Crystal record: LuMn6FeO12 (C2/m)

The starting structure is that of LaMn7O12 (C2/m), with the Mn on one of its sites replaced by Fe, and La replaced by Lu.

Method
VASP relaxed the atoms and the lattice in PBE+U, with PBE PAW potentials (O, Mn_pv, Fe_pv, Lu_3), a 520 eV cutoff, Gaussian smearing of 0.05 eV, U = 3.9 eV on Mn d, U = 5.3 eV on Fe d and 4×4×4 k-points along the computed cell's own vectors. r2SCAN was run once at that geometry, with no U, from the same starting spins. The spins are collinear and spin–orbit coupling is left out, so no moment has an orbital part. An atom's moment is the part within a sphere round it, so the atoms' moments needn't add up to the cell's. In a test, such moments on V to Ni lay typically 0.2 to 0.4 μB from measured ordered moments. In a test, a search of spin orders like the one below ended with antiparallel spins for three in four known antiferromagnets, and with parallel ones for seven in eight ferromagnets.

Computing times, on virtual CPUs of a shared Intel Xeon server
Method | k-points | Work | Runs | Total CPU time
PBE+U (VASP) | 4×4×4 | 1 cell of 20 atoms, relaxed | 13 | 34 h
r2SCAN (VASP) | 4×4×4 | 1 cell of 20 atoms, fixed geometry | 1 | 95 min
A total includes any relaxation, mostly from another method's geometry, and further runs for band edges, spin states, other properties or references, whose cells and meshes can differ.

A machine-learned potential finds that the relaxed structure, once disturbed, distorts and gains about 5 meV per atom or more. With the Lu_3 pseudopotential, Lu's bonds to O and F come out up to about 1% shorter than in all-electron runs with the same functional, and volumes up to 4% smaller. In a metal, r2SCAN tends to overstate moments. The PBE+U formation energy is against the pure elements, each relaxed by the same method but with no U on Mn or Fe. It includes the fitted corrections of Wang et al. (2021) that the Materials Project uses: −0.687 eV for each O, −1.668 eV for each Mn and −2.256 eV for each Fe. In a test on known compounds, such values lay typically 0.05 eV per atom from measured enthalpies, and over 0.18 in one case of ten. It doesn't show whether the crystal is stable against other compounds.

Structure
The crystal is monoclinic (C2/m). Its 20-atom cell in fractional coordinates:
a, b, c = 6.489, 6.489, 7.644 Å; α, β, γ = 126.02°, 126.02°, 71.28°
O 0.8183 0.8183 0.1265
O 0.1817 0.1817 0.8735
O 0.815 0.815 0.5012
O 0.185 0.185 0.4988
O 0.2852 0.715 0.1735
O 0.285 0.7148 0.8265
O 0.7148 0.285 0.8265
O 0.715 0.2852 0.1735
O 0.8684 0.528 0.6897
O 0.472 0.1316 0.3103
O 0.1316 0.472 0.3103
O 0.528 0.8684 0.6897
Mn 0.5 0.5 0.5
Mn 0 0 0.5
Mn 0 0.5 0
Mn 0.5 0 0
Mn 0 0.5 0.5
Mn 0.5 0 0.5
Fe 0.5 0.5 0
Lu 0 0 0

Spin moments in μB, in the same order of atoms:
PBE+U: −0.07 −0.07 −0.08 −0.08 −0.04 −0.04 −0.04 −0.04 −0.05 −0.05 −0.05 −0.05 3.97 4.05 3.89 3.89 3.68 3.68 3.74 0.05
r2SCAN: 0.01 0.01 0.00 0.00 0.06 0.06 0.06 0.06 0.02 0.02 0.02 0.02 3.85 3.93 3.73 3.73 3.51 3.51 3.76 0.05

Results
Net spin moment of the 20-atom cell: PBE+U gives 27.00 μB, r2SCAN gives 27.30 μB
Formation energy: PBE+U gives −2.150 eV/atom
Volume: PBE+U gives 10.52 Å³ per atom

In PBE+U the state given has parallel spins, and no gap or one of under 0.1 eV. Its spins started with sizes of 5 μB on Mn and 5 μB on Fe. The crystal was first relaxed from a start with parallel spins, and two other patterns of signs were then tried at that geometry. The first state is the one given. The nearest other had antiparallel spins that don't cancel, with a net moment of 3.00 μB for this cell, and lay 45 meV per atom of Fe or Mn above it. An order that wasn't tried may lie lower. The relaxation kept the symmetry of the atoms and their starting spins. Any distortions of under 0.02 Å were then averaged out.